Relaxed structures: USb

The crystal structure of USb was changed from rocksalt to Pm-3m, wurtzite or NiAs type. The composition was held, and the atoms and the lattice relaxed within each structure's symmetry.

USb (Fm-3m), spin-polarized, relaxed in rVV10 (our DFT code):
{"group": "Fm-3m", "cell": {"a": 6.31}, "sites": [["Sb", "4a", 0, 0, 0], ["U", "4b", 0, 0, 0.5]]}

USb (Fm-3m), spin-polarized, relaxed in MS0 (VASP):
{"group": "Fm-3m", "cell": {"a": 6.093}, "sites": [["Sb", "4a", 0, 0, 0], ["U", "4b", 0, 0, 0.5]]}

USb (Pm-3m), spin-polarized, relaxed in MS0 (VASP):
{"group": "Pm-3m", "cell": {"a": 3.657}, "sites": [["Sb", "1a", 0, 0, 0], ["U", "1b", 0.5, 0.5, 0.5]]}

USb (P63/mmc), started as wurtzite, spin-polarized, unstable to distortion according to a learned potential, relaxed in rVV10 (our DFT code):
{"group": "P6_3/mmc", "cell": {"a": 5.368, "c": 6.33}, "sites": [["Sb", "2c", "1/3", "2/3", 0.25], ["U", "2d", "1/3", "2/3", 0.75]]}

USb (P63/mmc), started as wurtzite, spin-polarized, unstable to distortion according to a learned potential, relaxed in r2SCAN (VASP):
{"group": "P6_3/mmc", "cell": {"a": 5.378, "c": 6.316}, "sites": [["Sb", "2c", "1/3", "2/3", 0.25], ["U", "2d", "1/3", "2/3", 0.75]]}

USb (P63/mmc), started as wurtzite, spin-polarized, unstable to distortion according to a learned potential, relaxed in MS0 (VASP):
{"group": "P6_3/mmc", "cell": {"a": 5.289, "c": 6.181}, "sites": [["Sb", "2c", "1/3", "2/3", 0.25], ["U", "2d", "1/3", "2/3", 0.75]]}

USb (P63/mmc), started as wurtzite, spin-polarized, unstable to distortion according to a learned potential, relaxed in HSE06 (our DFT code):
{"group": "P6_3/mmc", "cell": {"a": 5.408, "c": 6.333}, "sites": [["Sb", "2c", "1/3", "2/3", 0.25], ["U", "2d", "1/3", "2/3", 0.75]]}

USb (P63/mmc), started as NiAs type, spin-polarized, unstable to distortion according to a learned potential, relaxed in PBEsol (our DFT code):
{"group": "P6_3/mmc", "cell": {"a": 4.634, "c": 6.051}, "sites": [["Sb", "2c", "1/3", "2/3", 0.25], ["U", "2a", 0, 0, 0]]}

USb (P63/mmc), started as NiAs type, spin-polarized, unstable to distortion according to a learned potential, relaxed in MS0 (VASP):
{"group": "P6_3/mmc", "cell": {"a": 4.689, "c": 5.865}, "sites": [["Sb", "2c", "1/3", "2/3", 0.25], ["U", "2a", 0, 0, 0]]}
